Relaxed structures: Ag3Sb

In Ag3Sb, every Ag atom was replaced by Li or Hg. Each began in the structure of Ag3Sb, and the atoms and the lattice relaxed within its symmetry.

Ag3Sb (Pmm2), relaxed in PBEsol (VASP):
{"group": "Pmm2", "cell": {"a": 3.188, "b": 4.674, "c": 5.064}, "sites": [["Ag", "1b", 0, 0.5, 0.35], ["Ag", "1c", 0.5, 0, 0.4975], ["Ag", "1d", 0.5, 0.5, 0.8297], ["Sb", "1a", 0, 0, 0.0028]]}

Ag3Sb (Pmm2), relaxed in LDA (SIESTA):
{"group": "Pmm2", "cell": {"a": 3.152, "b": 4.653, "c": 5.031}, "sites": [["Ag", "1b", 0, 0.5, 0.353], ["Ag", "1c", 0.5, 0, 0.4969], ["Ag", "1d", 0.5, 0.5, 0.8287], ["Sb", "1a", 0, 0, 0.0014]]}

Li3Sb (started in P4/mmm), relaxed in r2SCAN (VASP):
{"group": "Pmmm", "cell": {"a": 4.189, "b": 4.197, "c": 4.234}, "sites": [["Li", "1d", 0.5, 0, 0.5], ["Li", "1f", 0.5, 0.5, 0], ["Li", "1g", 0, 0.5, 0.5], ["Sb", "1a", 0, 0, 0]]}

Hg3Sb (Pmmm), unstable to distortion according to a learned potential, relaxed in r2SCAN (VASP):
{"group": "Pmmm", "cell": {"a": 3.327, "b": 5.392, "c": 5.98}, "sites": [["Hg", "1b", 0.5, 0, 0], ["Hg", "1d", 0.5, 0, 0.5], ["Hg", "1g", 0, 0.5, 0.5], ["Sb", "1e", 0, 0.5, 0]]}

Hg3Sb (Pmm2), held on the lattice of Ag3Sb, relaxed in PBEsol (VASP):
{"group": "Pmm2", "cell": {"a": 3.188, "b": 4.674, "c": 5.063}, "sites": [["Hg", "1b", 0, 0.5, 0.3563], ["Hg", "1c", 0.5, 0, 0.4863], ["Hg", "1d", 0.5, 0.5, 0.8446], ["Sb", "1a", 0, 0, 0.9928]]}

Hg3Sb (Pmm2), held on the lattice of Ag3Sb, relaxed in r2SCAN (VASP):
{"group": "Pmm2", "cell": {"a": 3.236, "b": 4.709, "c": 5.174}, "sites": [["Hg", "1b", 0, 0.5, 0.353], ["Hg", "1c", 0.5, 0, 0.4896], ["Hg", "1d", 0.5, 0.5, 0.8399], ["Sb", "1a", 0, 0, 0.9975]]}
